Relaxed structures: ZrSSe

One point defect at a time was put into ZrSSe: S-on-Se antisite; Zr interstitial. The perfect cell has 36 atoms. Its lattice was held, and the atoms relaxed.

ZrSSe (C2/m), relaxed in r2SCAN+D3(BJ) (VASP):
{"group": "C2/m", "cell": {"a": 13.597, "b": 3.73, "c": 6.449, "beta": 117.43}, "sites": [["S", "4i", 0.1326, 0.5, 0.3006], ["Se", "4i", 0.1182, 0, 0.7901], ["Zr", "4i", 0.249, 0, 0.2537]]}

ZrSSe (C2/m), relaxed in rev-vdW-DF2 (VASP):
{"group": "C2/m", "cell": {"a": 13.538, "b": 3.713, "c": 6.417, "beta": 117.44}, "sites": [["S", "4i", 0.1303, 0.5, 0.2984], ["Se", "4i", 0.1155, 0, 0.7871], ["Zr", "4i", 0.2486, 0, 0.2534]]}

A neutral S-on-Se antisite in ZrSSe (C2/m), 36-atom cell, relaxed in r2SCAN+D3(BJ) (VASP):
36
Lattice="-6.8845 5.595 0.1298 6.8845 5.595 -0.1298 -0.8856 5.595 -11.2883" pbc="T T T"
S -2.818 7.46 -11.051
S -2.808 11.191 -11.054
S -2.808 14.919 -11.054
Zr 1.813 9.322 -9.962
Zr 1.811 13.055 -9.959
Zr -5.071 11.193 -9.832
Se -0.591 5.596 -8.769
Se -0.591 9.325 -8.769
Se -0.596 13.055 -8.762
Se 2.714 7.46 -8.227
Se 2.711 11.189 -8.226
Se -4.174 9.326 -8.097
Zr 0.306 7.46 -7.036
Zr 0.306 11.189 -7.033
Zr -6.578 9.326 -6.903
S 4.935 9.337 -5.935
S -1.949 7.46 -5.821
S -1.949 11.178 -5.805
S 1.072 5.599 -5.463
S 1.072 9.321 -5.463
S -5.817 7.46 -5.337
Zr 5.691 7.46 -4.381
Zr -1.176 5.613 -4.229
Zr -1.176 9.307 -4.229
Se 3.285 7.46 -3.191
Se -3.596 5.593 -3.06
Se -3.596 9.327 -3.06
S -0.431 7.46 -2.594
Se -0.286 3.734 -2.514
Se -0.286 11.186 -2.514
Zr 4.188 5.594 -1.461
Zr -2.697 3.731 -1.332
Zr -2.661 7.46 -1.34
S 1.949 1.865 -0.248
S 1.931 5.595 -0.237
S 1.931 9.326 -0.237

A neutral S-on-Se antisite in ZrSSe (C2/m), 36-atom cell, relaxed in rev-vdW-DF2 (VASP):
36
Lattice="-6.8513 5.5699 0.1266 6.8513 5.5699 -0.1266 -0.8855 5.5699 -11.2356" pbc="T T T"
S -2.786 7.427 -10.988
S -2.774 11.139 -10.99
S -2.774 14.854 -10.99
Zr 1.797 9.28 -9.915
Zr 1.793 12.996 -9.915
Zr -5.055 11.143 -9.789
Se -0.622 5.571 -8.742
Se -0.622 9.283 -8.742
Se -0.627 12.996 -8.733
Se 2.728 7.427 -8.174
Se 2.724 11.14 -8.174
Se -4.127 9.283 -8.048
Zr 0.306 7.427 -7
Zr 0.306 11.139 -6.998
Zr -6.545 9.284 -6.871
S 4.885 9.296 -5.918
S -1.965 7.427 -5.806
S -1.966 11.127 -5.791
S 1.09 5.573 -5.425
S 1.09 9.28 -5.425
S -5.767 7.427 -5.301
Zr 5.656 7.427 -4.361
Zr -1.173 5.588 -4.211
Zr -1.173 9.265 -4.211
Se 3.236 7.427 -3.188
Se -3.608 5.569 -3.061
Se -3.608 9.284 -3.061
S -0.403 7.427 -2.571
Se -0.256 3.716 -2.489
Se -0.256 11.138 -2.489
Zr 4.17 5.568 -1.451
Zr -2.681 3.715 -1.325
Zr -2.642 7.427 -1.33
S 1.917 1.857 -0.259
S 1.897 5.569 -0.249
S 1.897 9.284 -0.249

A neutral Zr interstitial in ZrSSe (C2/m), 36-atom cell, relaxed in r2SCAN+D3(BJ) (VASP):
{"group": "C2/m", "cell": {"a": 13.771, "b": 11.19, "c": 12.898, "beta": 118.8}, "sites": [["S", "4i", 0.1289, 0.5, 0.2286], ["S", "4i", 0.1306, 0.5, 0.7288], ["S", "8j", 0.129, 0.1671, 0.2328], ["S", "8j", 0.1303, 0.1686, 0.7308], ["Se", "4i", 0.1159, 0, 0.9762], ["Se", "4i", 0.1169, 0, 0.4747], ["Se", "8j", 0.1174, 0.334, 0.4718], ["Se", "8j", 0.1195, 0.3286, 0.9696], ["Zr", "2b", 0, 0.5, 0], ["Zr", "4i", 0.242, 0, 0.869], ["Zr", "4i", 0.2479, 0, 0.376], ["Zr", "8j", 0.2474, 0.1698, 0.6253], ["Zr", "8j", 0.2488, 0.1624, 0.1357]]}

A neutral Zr interstitial in ZrSSe (C2/m), 36-atom cell, relaxed in rev-vdW-DF2 (VASP):
{"group": "C2/m", "cell": {"a": 13.705, "b": 11.14, "c": 12.833, "beta": 118.76}, "sites": [["S", "4i", 0.1279, 0.5, 0.7268], ["S", "4i", 0.128, 0.5, 0.2287], ["S", "8j", 0.1265, 0.1675, 0.2321], ["S", "8j", 0.1273, 0.1687, 0.7291], ["Se", "4i", 0.113, 0, 0.9754], ["Se", "4i", 0.1135, 0, 0.4729], ["Se", "8j", 0.1143, 0.3344, 0.4702], ["Se", "8j", 0.1183, 0.3274, 0.9686], ["Zr", "2b", 0, 0.5, 0], ["Zr", "4i", 0.2405, 0, 0.868], ["Zr", "4i", 0.2476, 0, 0.3765], ["Zr", "8j", 0.2471, 0.1698, 0.6248], ["Zr", "8j", 0.2491, 0.162, 0.1369]]}
